Relaxed structures: YInSc2Al2N6

A uniaxial stress strained YInSc2Al2N6 along [010]. Positive strain is tensile. Indices refer to the conventional cell of the ordered crystal (C2). The atoms and the rest of the lattice relaxed, so that the only stress is the imposed one.

YInSc2Al2N6 (C2), -1.6% uniaxial strain along [010], relaxed in PBE (GPAW):
{"group": "C2", "cell": {"a": 5.569, "b": 9.372, "c": 5.567, "beta": 111.4}, "sites": [["Al", "2a", 0, 0.6704, 0], ["Al", "2b", 0, 0.1668, 0.5], ["In", "2a", 0, 0.0017, 0], ["N", "4c", 0.2469, 0.8117, 0.2453], ["N", "4c", 0.2478, 0.0116, 0.7506], ["N", "4c", 0.249, 0.1766, 0.2537], ["Sc", "2a", 0, 0.3302, 0], ["Sc", "2b", 0, 0.8325, 0.5], ["Y", "2b", 0, 0.4985, 0.5]]}

YInSc2Al2N6 (C2), -0.8% uniaxial strain along [010], relaxed in PBE (GPAW):
{"group": "C2", "cell": {"a": 5.554, "b": 9.448, "c": 5.551, "beta": 111.18}, "sites": [["Al", "2a", 0, 0.6708, 0], ["Al", "2b", 0, 0.1672, 0.5], ["In", "2a", 0, 0.0018, 0], ["N", "4c", 0.2472, 0.0116, 0.7508], ["N", "4c", 0.2475, 0.8117, 0.246], ["N", "4c", 0.2497, 0.1766, 0.2534], ["Sc", "2a", 0, 0.3295, 0], ["Sc", "2b", 0, 0.8319, 0.5], ["Y", "2b", 0, 0.4989, 0.5]]}

YInSc2Al2N6 (C2), +0.8% uniaxial strain along [010], relaxed in PBE (GPAW):
{"group": "C2", "cell": {"a": 5.524, "b": 9.6, "c": 5.521, "beta": 110.72}, "sites": [["Al", "2a", 0, 0.6718, 0], ["Al", "2b", 0, 0.168, 0.5], ["In", "2a", 0, 0.0023, 0], ["N", "4c", 0.2461, 0.0116, 0.7512], ["N", "4c", 0.2488, 0.8114, 0.2472], ["N", "4c", 0.249, 0.6765, 0.7473], ["Sc", "2a", 0, 0.3282, 0], ["Sc", "2b", 0, 0.8309, 0.5], ["Y", "2b", 0, 0.4998, 0.5]]}

YInSc2Al2N6 (C2), +1.6% uniaxial strain along [010], relaxed in PBE (GPAW):
{"group": "C2", "cell": {"a": 5.51, "b": 9.677, "c": 5.506, "beta": 110.47}, "sites": [["Al", "2a", 0, 0.6723, 0], ["Al", "2b", 0, 0.1684, 0.5], ["In", "2a", 0, 0.0026, 0], ["N", "4c", 0.2455, 0.0115, 0.7514], ["N", "4c", 0.2484, 0.6766, 0.7475], ["N", "4c", 0.2495, 0.8112, 0.2479], ["Sc", "2a", 0, 0.3275, 0], ["Sc", "2b", 0, 0.8303, 0.5], ["Y", "2b", 0, 0.5002, 0.5]]}

YInSc2Al2N6 (C2), +1.6% uniaxial strain along [010], other dimensions held, relaxed in PBE (GPAW):
{"group": "C2", "cell": {"a": 5.539, "b": 9.677, "c": 5.536, "beta": 110.95}, "sites": [["Al", "2a", 0, 0.6721, 0], ["Al", "2b", 0, 0.1681, 0.5], ["In", "2a", 0, 0.0026, 0], ["N", "4c", 0.246, 0.0118, 0.7512], ["N", "4c", 0.2488, 0.6766, 0.7472], ["N", "4c", 0.249, 0.8113, 0.2474], ["Sc", "2a", 0, 0.3277, 0], ["Sc", "2b", 0, 0.8303, 0.5], ["Y", "2b", 0, 0.5, 0.5]]}
